Relaxed structures: SrCaMgPSb

In SrCaMgPSb, a fraction x of the Sb atoms was replaced by Bi. Every composition used one cell of 10 atoms with 2 of these sites, and the atoms and the lattice relaxed.

SrCaMgPSb (Cmc21), relaxed in HSE06 (VASP):
{"group": "Cmc2_1", "cell": {"a": 4.419, "b": 16.822, "c": 7.701}, "sites": [["Ca", "4a", 0, 0.0379, 0.6251], ["Mg", "4a", 0, 0.4035, 0.7942], ["P", "4a", 0, 0.1658, 0.3808], ["Sb", "4a", 0, 0.4324, 0.4199], ["Sr", "4a", 0, 0.216, 0.9994]]}

SrCaMgPSb (Cmc21), relaxed in PBEsol (VASP):
{"group": "Cmc2_1", "cell": {"a": 4.402, "b": 16.64, "c": 7.603}, "sites": [["Ca", "4a", 0, 0.0366, 0.6246], ["Mg", "4a", 0, 0.4035, 0.7946], ["P", "4a", 0, 0.166, 0.383], ["Sb", "4a", 0, 0.4308, 0.4168], ["Sr", "4a", 0, 0.2168, 0.0004]]}

Sr2Ca2Mg2P2BiSb (Cm), relaxed in HSE06 (VASP):
{"group": "Cm", "cell": {"a": 16.843, "b": 4.44, "c": 7.755, "beta": 90.29}, "sites": [["Bi", "2a", 0.0705, 0.5, 0.0842], ["Ca", "2a", 0.0365, 0, 0.3787], ["Ca", "2a", 0.4612, 0.5, 0.8748], ["Mg", "2a", 0.0962, 0.5, 0.7043], ["Mg", "2a", 0.4033, 0, 0.2078], ["P", "2a", 0.1653, 0, 0.6189], ["P", "2a", 0.335, 0.5, 0.12], ["Sb", "2a", 0.4311, 0, 0.5813], ["Sr", "2a", 0.2188, 0, 0.9951], ["Sr", "2a", 0.2821, 0.5, 0.4961]]}

SrCaMgPBi (Cmc21), relaxed in HSE06 (VASP):
{"group": "Cmc2_1", "cell": {"a": 4.461, "b": 16.855, "c": 7.807}, "sites": [["Bi", "4a", 0, 0.4279, 0.4143], ["Ca", "4a", 0, 0.0371, 0.6212], ["Mg", "4a", 0, 0.4037, 0.7937], ["P", "4a", 0, 0.1643, 0.3804], ["Sr", "4a", 0, 0.2209, 0.0099]]}

SrCaMgPBi (Cmc21), relaxed in PBEsol (VASP):
{"group": "Cmc2_1", "cell": {"a": 4.449, "b": 16.616, "c": 7.706}, "sites": [["Bi", "4a", 0, 0.4247, 0.0906], ["Ca", "4a", 0, 0.0348, 0.8795], ["Mg", "4a", 0, 0.4045, 0.7066], ["P", "4a", 0, 0.1635, 0.1176], ["Sr", "4a", 0, 0.2231, 0.4864]]}
